Relaxed structures: Sn3S5Se

Biaxial strain was applied to Sn3S5Se in the (0001) plane. Positive strain is tensile. The atoms and the rest of the lattice relaxed, so that the only stress is the imposed one.

Sn3S5Se (P3m1), relaxed in LDA (CP2K):
{"group": "P3m1", "cell": {"a": 3.665, "c": 16.975}, "sites": [["S", "1a", 0, 0, 0.2425], ["S", "1a", 0, 0, 0.9153], ["S", "1c", "2/3", "1/3", 0.0862], ["S", "1c", "2/3", "1/3", 0.4135], ["S", "1c", "2/3", "1/3", 0.7601], ["Se", "1a", 0, 0, 0.5798], ["Sn", "1b", "1/3", "2/3", 0.0007], ["Sn", "1b", "1/3", "2/3", 0.3278], ["Sn", "1b", "1/3", "2/3", 0.6741]]}

Sn3S5Se (P3m1), -0.75% biaxial strain in the (0001) plane, relaxed in PBE+D3(BJ) (VASP):
{"group": "P3m1", "cell": {"a": 3.668, "c": 17.627}, "sites": [["S", "1a", 0, 0, 0.246], ["S", "1a", 0, 0, 0.917], ["S", "1c", "2/3", "1/3", 0.0847], ["S", "1c", "2/3", "1/3", 0.4138], ["S", "1c", "2/3", "1/3", 0.7565], ["Se", "1a", 0, 0, 0.579], ["Sn", "1b", "1/3", "2/3", 0.0008], ["Sn", "1b", "1/3", "2/3", 0.3298], ["Sn", "1b", "1/3", "2/3", 0.6722]]}

Sn3S5Se (P3m1), -0.75% biaxial strain in the (0001) plane, relaxed in LDA (CP2K):
{"group": "P3m1", "cell": {"a": 3.638, "c": 17.123}, "sites": [["S", "1a", 0, 0, 0.2429], ["S", "1a", 0, 0, 0.9156], ["S", "1c", "2/3", "1/3", 0.0861], ["S", "1c", "2/3", "1/3", 0.4136], ["S", "1c", "2/3", "1/3", 0.7595], ["Se", "1a", 0, 0, 0.5798], ["Sn", "1b", "1/3", "2/3", 0.0007], ["Sn", "1b", "1/3", "2/3", 0.3281], ["Sn", "1b", "1/3", "2/3", 0.6737]]}

Sn3S5Se (P3m1), -1.5% biaxial strain in the (0001) plane, relaxed in PBE+D3(BJ) (VASP):
{"group": "P3m1", "cell": {"a": 3.641, "c": 17.736}, "sites": [["S", "1a", 0, 0, 0.2461], ["S", "1a", 0, 0, 0.917], ["S", "1c", "2/3", "1/3", 0.0847], ["S", "1c", "2/3", "1/3", 0.414], ["S", "1c", "2/3", "1/3", 0.7564], ["Se", "1a", 0, 0, 0.579], ["Sn", "1b", "1/3", "2/3", 0.0008], ["Sn", "1b", "1/3", "2/3", 0.3299], ["Sn", "1b", "1/3", "2/3", 0.6721]]}

Sn3S5Se (P3m1), -1.5% biaxial strain in the (0001) plane, relaxed in LDA (CP2K):
{"group": "P3m1", "cell": {"a": 3.61, "c": 17.269}, "sites": [["S", "1a", 0, 0, 0.2432], ["S", "1a", 0, 0, 0.9158], ["S", "1c", "2/3", "1/3", 0.0858], ["S", "1c", "2/3", "1/3", 0.4134], ["S", "1c", "2/3", "1/3", 0.7592], ["Se", "1a", 0, 0, 0.58], ["Sn", "1b", "1/3", "2/3", 0.0007], ["Sn", "1b", "1/3", "2/3", 0.3281], ["Sn", "1b", "1/3", "2/3", 0.6737]]}

Sn3S5Se (P3m1), -2.25% biaxial strain in the (0001) plane, relaxed in PBE+D3(BJ) (VASP):
{"group": "P3m1", "cell": {"a": 3.613, "c": 17.848}, "sites": [["S", "1a", 0, 0, 0.2461], ["S", "1a", 0, 0, 0.917], ["S", "1c", "2/3", "1/3", 0.0848], ["S", "1c", "2/3", "1/3", 0.414], ["S", "1c", "2/3", "1/3", 0.7563], ["Se", "1a", 0, 0, 0.579], ["Sn", "1b", "1/3", "2/3", 0.0008], ["Sn", "1b", "1/3", "2/3", 0.3299], ["Sn", "1b", "1/3", "2/3", 0.6721]]}

Sn3S5Se (P3m1), -2.25% biaxial strain in the (0001) plane, relaxed in LDA (CP2K):
{"group": "P3m1", "cell": {"a": 3.583, "c": 17.406}, "sites": [["S", "1a", 0, 0, 0.2435], ["S", "1a", 0, 0, 0.9159], ["S", "1c", "2/3", "1/3", 0.0857], ["S", "1c", "2/3", "1/3", 0.4134], ["S", "1c", "2/3", "1/3", 0.7589], ["Se", "1a", 0, 0, 0.5801], ["Sn", "1b", "1/3", "2/3", 0.0007], ["Sn", "1b", "1/3", "2/3", 0.3283], ["Sn", "1b", "1/3", "2/3", 0.6735]]}

Sn3S5Se (P3m1), -2.25% biaxial strain in the (0001) plane, other dimensions held, relaxed in PBE+D3(BJ) (VASP):
{"group": "P3m1", "cell": {"a": 3.613, "c": 17.508}, "sites": [["S", "1a", 0, 0, 0.2445], ["S", "1a", 0, 0, 0.9156], ["S", "1c", "2/3", "1/3", 0.0862], ["S", "1c", "2/3", "1/3", 0.4153], ["S", "1c", "2/3", "1/3", 0.758], ["Se", "1a", 0, 0, 0.5776], ["Sn", "1b", "1/3", "2/3", 0.0008], ["Sn", "1b", "1/3", "2/3", 0.3297], ["Sn", "1b", "1/3", "2/3", 0.6723]]}

Sn3S5Se (P3m1), -2.25% biaxial strain in the (0001) plane, other dimensions held, relaxed in LDA (CP2K):
{"group": "P3m1", "cell": {"a": 3.583, "c": 16.975}, "sites": [["S", "1a", 0, 0, 0.2417], ["S", "1a", 0, 0, 0.9141], ["S", "1c", "2/3", "1/3", 0.0876], ["S", "1c", "2/3", "1/3", 0.4154], ["S", "1c", "2/3", "1/3", 0.7607], ["Se", "1a", 0, 0, 0.5779], ["Sn", "1b", "1/3", "2/3", 0.0008], ["Sn", "1b", "1/3", "2/3", 0.3283], ["Sn", "1b", "1/3", "2/3", 0.6735]]}
